Relaxed structures: Ag4CuCl5

Biaxial strain was applied to Ag4CuCl5 in the (0001) plane. Positive strain is tensile. Indices refer to the conventional cell of the ordered crystal (R3m). The atoms and the rest of the lattice relaxed, so that the only stress is the imposed one.

Ag4CuCl5 (R3m), unstable to distortion according to a learned potential, relaxed in r2SCAN (VASP):
{"group": "R3m", "cell": {"a": 3.946, "c": 54.343}, "sites": [["Ag", "3a", 0, 0, 0.0043], ["Ag", "3a", 0, 0, 0.1984], ["Ag", "3a", 0, 0, 0.4072], ["Ag", "3a", 0, 0, 0.6014], ["Cl", "3a", 0, 0, 0.0503], ["Cl", "3a", 0, 0, 0.2445], ["Cl", "3a", 0, 0, 0.4534], ["Cl", "3a", 0, 0, 0.6474], ["Cl", "3a", 0, 0, 0.8415], ["Cu", "3a", 0, 0, 0.7995]]}

Ag4CuCl5 (R3m), +0.8% biaxial strain in the (0001) plane, relaxed in HSE06 (VASP):
{"group": "R3m", "cell": {"a": 4.156, "c": 52.197}, "sites": [["Ag", "3a", 0, 0, 0.0021], ["Ag", "3a", 0, 0, 0.197], ["Ag", "3a", 0, 0, 0.4047], ["Ag", "3a", 0, 0, 0.5995], ["Cl", "3a", 0, 0, 0.0516], ["Cl", "3a", 0, 0, 0.2465], ["Cl", "3a", 0, 0, 0.4543], ["Cl", "3a", 0, 0, 0.6491], ["Cl", "3a", 0, 0, 0.8441], ["Cu", "3a", 0, 0, 0.7991]]}

Ag4CuCl5 (R3m), +0.8% biaxial strain in the (0001) plane, relaxed in PBEsol (VASP):
{"group": "R3m", "cell": {"a": 3.959, "c": 52.267}, "sites": [["Ag", "3a", 0, 0, 0.0035], ["Ag", "3a", 0, 0, 0.1979], ["Ag", "3a", 0, 0, 0.4064], ["Ag", "3a", 0, 0, 0.6007], ["Cl", "3a", 0, 0, 0.0509], ["Cl", "3a", 0, 0, 0.2453], ["Cl", "3a", 0, 0, 0.454], ["Cl", "3a", 0, 0, 0.6481], ["Cl", "3a", 0, 0, 0.8424], ["Cu", "3a", 0, 0, 0.7988]]}

Ag4CuCl5 (R3m), +0.8% biaxial strain in the (0001) plane, relaxed in r2SCAN (VASP):
{"group": "R3m", "cell": {"a": 3.976, "c": 53.907}, "sites": [["Ag", "3a", 0, 0, 0.004], ["Ag", "3a", 0, 0, 0.1982], ["Ag", "3a", 0, 0, 0.407], ["Ag", "3a", 0, 0, 0.6011], ["Cl", "3a", 0, 0, 0.0506], ["Cl", "3a", 0, 0, 0.2448], ["Cl", "3a", 0, 0, 0.4537], ["Cl", "3a", 0, 0, 0.6477], ["Cl", "3a", 0, 0, 0.8418], ["Cu", "3a", 0, 0, 0.7992]]}

Ag4CuCl5 (R3m), +1.6% biaxial strain in the (0001) plane, relaxed in HSE06 (VASP):
{"group": "R3m", "cell": {"a": 4.189, "c": 51.739}, "sites": [["Ag", "3a", 0, 0, 0.4008], ["Ag", "3a", 0, 0, 0.5956], ["Ag", "3a", 0, 0, 0.8033], ["Ag", "3a", 0, 0, 0.9983], ["Cl", "3a", 0, 0, 0.1555], ["Cl", "3a", 0, 0, 0.3506], ["Cl", "3a", 0, 0, 0.5455], ["Cl", "3a", 0, 0, 0.7532], ["Cl", "3a", 0, 0, 0.9481], ["Cu", "3a", 0, 0, 0.201]]}

Ag4CuCl5 (R3m), +1.6% biaxial strain in the (0001) plane, relaxed in PBEsol (VASP):
{"group": "R3m", "cell": {"a": 3.99, "c": 51.788}, "sites": [["Ag", "3a", 0, 0, 0.0032], ["Ag", "3a", 0, 0, 0.1975], ["Ag", "3a", 0, 0, 0.4061], ["Ag", "3a", 0, 0, 0.6004], ["Cl", "3a", 0, 0, 0.0512], ["Cl", "3a", 0, 0, 0.2456], ["Cl", "3a", 0, 0, 0.4543], ["Cl", "3a", 0, 0, 0.6484], ["Cl", "3a", 0, 0, 0.8428], ["Cu", "3a", 0, 0, 0.7985]]}

Ag4CuCl5 (R3m), +1.6% biaxial strain in the (0001) plane, relaxed in r2SCAN (VASP):
{"group": "R3m", "cell": {"a": 4.008, "c": 53.423}, "sites": [["Ag", "3a", 0, 0, 0.0038], ["Ag", "3a", 0, 0, 0.1978], ["Ag", "3a", 0, 0, 0.4068], ["Ag", "3a", 0, 0, 0.6008], ["Cl", "3a", 0, 0, 0.0509], ["Cl", "3a", 0, 0, 0.245], ["Cl", "3a", 0, 0, 0.454], ["Cl", "3a", 0, 0, 0.648], ["Cl", "3a", 0, 0, 0.842], ["Cu", "3a", 0, 0, 0.7988]]}

Ag4CuCl5 (R3m), +2.4% biaxial strain in the (0001) plane, relaxed in HSE06 (VASP):
{"group": "R3m", "cell": {"a": 4.222, "c": 51.286}, "sites": [["Ag", "3a", 0, 0, 0.4012], ["Ag", "3a", 0, 0, 0.5961], ["Ag", "3a", 0, 0, 0.8037], ["Ag", "3a", 0, 0, 0.9987], ["Cl", "3a", 0, 0, 0.1551], ["Cl", "3a", 0, 0, 0.3504], ["Cl", "3a", 0, 0, 0.5453], ["Cl", "3a", 0, 0, 0.7528], ["Cl", "3a", 0, 0, 0.9479], ["Cu", "3a", 0, 0, 0.201]]}

Ag4CuCl5 (R3m), +2.4% biaxial strain in the (0001) plane, relaxed in PBEsol (VASP):
{"group": "R3m", "cell": {"a": 4.021, "c": 51.287}, "sites": [["Ag", "3a", 0, 0, 0.0028], ["Ag", "3a", 0, 0, 0.1972], ["Ag", "3a", 0, 0, 0.4058], ["Ag", "3a", 0, 0, 0.6], ["Cl", "3a", 0, 0, 0.0515], ["Cl", "3a", 0, 0, 0.2459], ["Cl", "3a", 0, 0, 0.4546], ["Cl", "3a", 0, 0, 0.6487], ["Cl", "3a", 0, 0, 0.8431], ["Cu", "3a", 0, 0, 0.7983]]}

Ag4CuCl5 (R3m), +2.4% biaxial strain in the (0001) plane, relaxed in r2SCAN (VASP):
{"group": "R3m", "cell": {"a": 4.039, "c": 52.953}, "sites": [["Ag", "3a", 0, 0, 0.0035], ["Ag", "3a", 0, 0, 0.1975], ["Ag", "3a", 0, 0, 0.4065], ["Ag", "3a", 0, 0, 0.6005], ["Cl", "3a", 0, 0, 0.0512], ["Cl", "3a", 0, 0, 0.2453], ["Cl", "3a", 0, 0, 0.4543], ["Cl", "3a", 0, 0, 0.6483], ["Cl", "3a", 0, 0, 0.8423], ["Cu", "3a", 0, 0, 0.7986]]}

Ag4CuCl5 (R3m), +2.4% biaxial strain in the (0001) plane, other dimensions held, relaxed in HSE06 (VASP):
{"group": "R3m", "cell": {"a": 4.222, "c": 52.686}, "sites": [["Ag", "3a", 0, 0, 0.4006], ["Ag", "3a", 0, 0, 0.5957], ["Ag", "3a", 0, 0, 0.8031], ["Ag", "3a", 0, 0, 0.9982], ["Cl", "3a", 0, 0, 0.1555], ["Cl", "3a", 0, 0, 0.3508], ["Cl", "3a", 0, 0, 0.5459], ["Cl", "3a", 0, 0, 0.7532], ["Cl", "3a", 0, 0, 0.9484], ["Cu", "3a", 0, 0, 0.2004]]}

Ag4CuCl5 (R3m), +2.4% biaxial strain in the (0001) plane, other dimensions held, relaxed in PBEsol (VASP):
{"group": "R3m", "cell": {"a": 4.021, "c": 52.748}, "sites": [["Ag", "3a", 0, 0, 0.0032], ["Ag", "3a", 0, 0, 0.1978], ["Ag", "3a", 0, 0, 0.4059], ["Ag", "3a", 0, 0, 0.6005], ["Cl", "3a", 0, 0, 0.0509], ["Cl", "3a", 0, 0, 0.2455], ["Cl", "3a", 0, 0, 0.4539], ["Cl", "3a", 0, 0, 0.6482], ["Cl", "3a", 0, 0, 0.8428], ["Cu", "3a", 0, 0, 0.7993]]}

Ag4CuCl5 (R3m), +2.4% biaxial strain in the (0001) plane, other dimensions held, relaxed in r2SCAN (VASP):
{"group": "R3m", "cell": {"a": 4.039, "c": 54.359}, "sites": [["Ag", "3a", 0, 0, 0.0037], ["Ag", "3a", 0, 0, 0.198], ["Ag", "3a", 0, 0, 0.4066], ["Ag", "3a", 0, 0, 0.6009], ["Cl", "3a", 0, 0, 0.0507], ["Cl", "3a", 0, 0, 0.245], ["Cl", "3a", 0, 0, 0.4537], ["Cl", "3a", 0, 0, 0.6478], ["Cl", "3a", 0, 0, 0.842], ["Cu", "3a", 0, 0, 0.7995]]}
